Relaxed structures: PdGeSe3

In PdGeSe3, a fraction x of the Ge atoms was replaced by Si. Every composition used one cell of 10 atoms with 2 of these sites, and the atoms and the lattice relaxed.

PdGeSe3 (C2/m), relaxed in rev-vdW-DF2 (VASP):
{"group": "C2/m", "cell": {"a": 14.761, "b": 3.675, "c": 9.368, "beta": 105.42}, "sites": [["Ge", "4i", 0.0869, 0.5, 0.8114], ["Pd", "4i", 0.1168, 0, 0.4694], ["Se", "4i", 0.0818, 0.5, 0.2876], ["Se", "4i", 0.1318, 0, 0.9808], ["Se", "4i", 0.1852, 0.5, 0.642]]}

PdGeSe3 (C2/m), relaxed in vdW-DF-cx (SIESTA):
{"group": "C2/m", "cell": {"a": 14.63, "b": 3.684, "c": 9.351, "beta": 104.53}, "sites": [["Ge", "4i", 0.0896, 0.5, 0.8129], ["Pd", "4i", 0.1171, 0, 0.4695], ["Se", "4i", 0.0811, 0.5, 0.2856], ["Se", "4i", 0.133, 0, 0.9848], ["Se", "4i", 0.1904, 0.5, 0.6411]]}

Pd2SiGeSe6 (Cm), relaxed in rev-vdW-DF2 (VASP) (doubtful: two programs disagree under rev-vdW-DF2):
{"group": "Cm", "cell": {"a": 14.677, "b": 3.642, "c": 9.4, "beta": 105.54}, "sites": [["Ge", "2a", 0.4133, 0, 0.1897], ["Pd", "2a", 0.1146, 0, 0.4723], ["Pd", "2a", 0.3871, 0.5, 0.5318], ["Se", "2a", 0.0828, 0.5, 0.289], ["Se", "2a", 0.1292, 0, 0.9669], ["Se", "2a", 0.1813, 0.5, 0.6478], ["Se", "2a", 0.3159, 0, 0.36], ["Se", "2a", 0.3673, 0.5, 0.02], ["Se", "2a", 0.423, 0, 0.7152], ["Si", "2a", 0.0856, 0.5, 0.8073]]}

Pd2SiGeSe6 (Cm), relaxed in vdW-DF-cx (SIESTA):
{"group": "Cm", "cell": {"a": 14.522, "b": 3.65, "c": 9.387, "beta": 104.37}, "sites": [["Ge", "2a", 0.4111, 0, 0.1889], ["Pd", "2a", 0.114, 0, 0.4717], ["Pd", "2a", 0.3878, 0.5, 0.5326], ["Se", "2a", 0.0825, 0.5, 0.2865], ["Se", "2a", 0.1303, 0, 0.9686], ["Se", "2a", 0.1854, 0.5, 0.646], ["Se", "2a", 0.3116, 0, 0.3627], ["Se", "2a", 0.3661, 0.5, 0.0171], ["Se", "2a", 0.4235, 0, 0.7178], ["Si", "2a", 0.0876, 0.5, 0.8081]]}
